Relaxed structures: Ti5NbAl2C4

In Ti5NbAl2C4, every Ti atom was replaced by Si or Hf. Each began in the structure of Ti5NbAl2C4, and the atoms and the lattice relaxed within its symmetry.

Hf5NbAl2C4 (P3m1), relaxed in r2SCAN (VASP):
{"group": "P3m1", "cell": {"a": 3.254, "c": 19.44}, "sites": [["Al", "1a", 0, 0, 0.2492], ["Al", "1a", 0, 0, 0.7542], ["C", "1b", "1/3", "2/3", 0.0683], ["C", "1b", "1/3", "2/3", 0.4303], ["C", "1c", "2/3", "1/3", 0.5725], ["C", "1c", "2/3", "1/3", 0.9265], ["Hf", "1a", 0, 0, 0.5019], ["Hf", "1a", 0, 0, 0.9965], ["Hf", "1b", "1/3", "2/3", 0.6341], ["Hf", "1c", "2/3", "1/3", 0.1288], ["Hf", "1c", "2/3", "1/3", 0.3697], ["Nb", "1b", "1/3", "2/3", 0.868]]}

Hf5NbAl2C4 (P3m1), held on the lattice of Ti5NbAl2C4, relaxed in PBEsol (VASP):
{"group": "P3m1", "cell": {"a": 3.064, "c": 18.519}, "sites": [["Al", "1a", 0, 0, 0.2494], ["Al", "1a", 0, 0, 0.7534], ["C", "1b", "1/3", "2/3", 0.0695], ["C", "1b", "1/3", "2/3", 0.4292], ["C", "1c", "2/3", "1/3", 0.5738], ["C", "1c", "2/3", "1/3", 0.9248], ["Hf", "1a", 0, 0, 0.5018], ["Hf", "1a", 0, 0, 0.9969], ["Hf", "1b", "1/3", "2/3", 0.6385], ["Hf", "1c", "2/3", "1/3", 0.1337], ["Hf", "1c", "2/3", "1/3", 0.3652], ["Nb", "1b", "1/3", "2/3", 0.8635]]}
